Relaxed structures: Sc2Co3Ga

Films of Sc2Co3Ga with (10-10) faces were cut to different thicknesses. Each has the bulk's composition, and bare surfaces. Indices refer to the conventional cell of the ordered crystal (P63/mmc). The in-plane lattice was held at the bulk's, and all atoms relaxed.

Sc2Co3Ga (P63/mmc), spin-polarized, relaxed in PBEsol (doubtful: it relaxed to a cell whose proportions differ from the given one's by over 8%):
{"group": "P6_3/mmc", "cell": {"a": 4.97, "c": 7.617}, "sites": [["Co", "6h", 0.1745, 0.3491, 0.75], ["Ga", "2a", 0, 0, 0], ["Sc", "4f", "1/3", "2/3", 0.064]]}

The (10-10) surface of Sc2Co3Ga (P63/mmc), 4.3 Å film, spin-polarized, relaxed in r2SCAN:
12
Lattice="4.9366 0 0 0 8.264 0 0 0 16.0045" pbc="T T F"
Co 2.468 2.066 6.41
Sc 0 0.402 6.555
Sc 0 3.73 6.555
Co 1.109 6.198 7.693
Co 3.828 6.198 7.693
Ga 2.468 0 8.002
Ga 2.468 4.132 8.002
Co 1.109 2.066 8.311
Co 3.828 2.066 8.311
Sc 0 4.534 9.449
Sc 0 7.862 9.449
Co 2.468 6.198 9.594

The (10-10) surface of Sc2Co3Ga (P63/mmc), 4.3 Å film, spin-polarized, relaxed in PBEsol:
12
Lattice="4.9706 0 0 0 7.6163 0 0 0 16.0045" pbc="T T F"
Co 2.485 1.904 6.434
Sc 0 0.261 6.495
Sc 0 3.547 6.495
Co 1.094 5.712 7.782
Co 3.876 5.712 7.782
Ga 2.485 0 8.002
Ga 2.485 3.808 8.002
Co 1.094 1.904 8.222
Co 3.876 1.904 8.222
Sc 0 4.069 9.51
Sc 0 7.355 9.51
Co 2.485 5.712 9.571

The (10-10) surface of Sc2Co3Ga (P63/mmc), 8.6 Å film, spin-polarized, relaxed in r2SCAN:
24
Lattice="4.9366 0 0 0 8.264 0 0 0 20.3089" pbc="T T F"
Sc 0 0.473 6.558
Co 2.468 2.066 6.615
Sc 0 3.659 6.558
Co 1.118 6.198 7.524
Co 3.819 6.198 7.524
Ga 2.468 4.165 7.91
Ga 2.468 8.231 7.91
Co 1.173 2.066 8.657
Co 3.763 2.066 8.657
Sc 0 4.682 9.447
Sc 0 7.714 9.447
Co 2.468 6.198 9.562
Co 0 2.066 10.747
Sc 2.468 0.55 10.862
Sc 2.468 3.582 10.862
Co 1.295 6.198 11.652
Co 3.642 6.198 11.652
Ga 0 0.033 12.399
Ga 0 4.099 12.399
Co 1.35 2.066 12.785
Co 3.586 2.066 12.785
Co 0 6.198 13.694
Sc 2.468 4.605 13.75
Sc 2.468 7.791 13.75

The (10-10) surface of Sc2Co3Ga (P63/mmc), 8.6 Å film, spin-polarized, relaxed in PBEsol:
24
Lattice="4.9706 0 0 0 7.6163 0 0 0 20.3089" pbc="T T F"
Sc 0 0.363 6.541
Sc 0 3.445 6.541
Co 2.485 1.904 6.579
Co 1.109 5.712 7.525
Co 3.862 5.712 7.525
Ga 2.485 3.828 7.937
Ga 2.485 7.596 7.937
Co 1.169 1.904 8.63
Co 3.802 1.904 8.63
Sc 0 4.279 9.479
Sc 0 7.146 9.479
Co 2.485 5.712 9.566
Co 0 1.904 10.743
Sc 2.485 0.47 10.83
Sc 2.485 3.338 10.83
Co 1.316 5.712 11.679
Co 3.654 5.712 11.679
Ga 0 0.02 12.372
Ga 0 3.788 12.372
Co 1.377 1.904 12.784
Co 3.594 1.904 12.784
Co 0 5.712 13.73
Sc 2.485 4.172 13.768
Sc 2.485 7.253 13.768

The (10-10) surface of Sc2Co3Ga (P63/mmc), 12.9 Å film, spin-polarized, relaxed in r2SCAN:
36
Lattice="4.9366 0 0 0 8.264 0 0 0 24.6133" pbc="T T F"
Sc 0 0.471 6.568
Sc 0 3.661 6.568
Co 2.468 2.066 6.661
Co 1.116 6.198 7.513
Co 3.821 6.198 7.513
Ga 2.468 4.163 7.921
Ga 2.468 8.233 7.921
Co 1.171 2.066 8.708
Co 3.765 2.066 8.708
Sc 0 4.678 9.444
Sc 0 7.718 9.444
Co 2.468 6.198 9.553
Co 0 2.066 10.815
Sc 2.468 0.573 10.867
Sc 2.468 3.559 10.867
Co 1.283 6.198 11.606
Co 3.654 6.198 11.606
Ga 0 0 12.307
Ga 0 4.132 12.307
Co 1.283 2.066 13.007
Co 3.654 2.066 13.007
Sc 2.468 4.705 13.746
Sc 2.468 7.691 13.746
Co 0 6.198 13.798
Co 2.468 2.066 15.061
Sc 0 0.546 15.17
Sc 0 3.586 15.17
Co 1.171 6.198 15.906
Co 3.765 6.198 15.906
Ga 2.468 0.031 16.692
Ga 2.468 4.101 16.692
Co 1.116 2.066 17.101
Co 3.821 2.066 17.101
Sc 0 4.603 18.045
Co 2.468 6.198 17.952
Sc 0 7.793 18.045

The (10-10) surface of Sc2Co3Ga (P63/mmc), 12.9 Å film, spin-polarized, relaxed in PBEsol:
36
Lattice="4.9706 0 0 0 7.6163 0 0 0 24.6133" pbc="T T F"
Sc 0 0.363 6.538
Sc 0 3.445 6.538
Co 2.485 1.904 6.593
Co 1.11 5.712 7.494
Co 3.86 5.712 7.494
Ga 2.485 3.829 7.948
Ga 2.485 7.595 7.948
Co 1.167 1.904 8.654
Co 3.804 1.904 8.654
Sc 0 4.277 9.467
Sc 0 7.147 9.467
Co 2.485 5.712 9.553
Co 0 1.904 10.775
Sc 2.485 0.491 10.867
Sc 2.485 3.317 10.867
Co 1.297 5.712 11.592
Co 3.673 5.712 11.592
Ga 0 0 12.307
Ga 0 3.808 12.307
Co 1.297 1.904 13.022
Co 3.673 1.904 13.022
Sc 2.485 4.3 13.746
Sc 2.485 7.125 13.746
Co 0 5.712 13.838
Sc 0 0.469 15.146
Co 2.485 1.904 15.06
Sc 0 3.339 15.146
Co 1.167 5.712 15.959
Co 3.804 5.712 15.959
Ga 2.485 0.021 16.665
Ga 2.485 3.787 16.665
Co 1.11 1.904 17.119
Co 3.86 1.904 17.119
Co 2.485 5.712 18.02
Sc 0 4.171 18.076
Sc 0 7.253 18.076
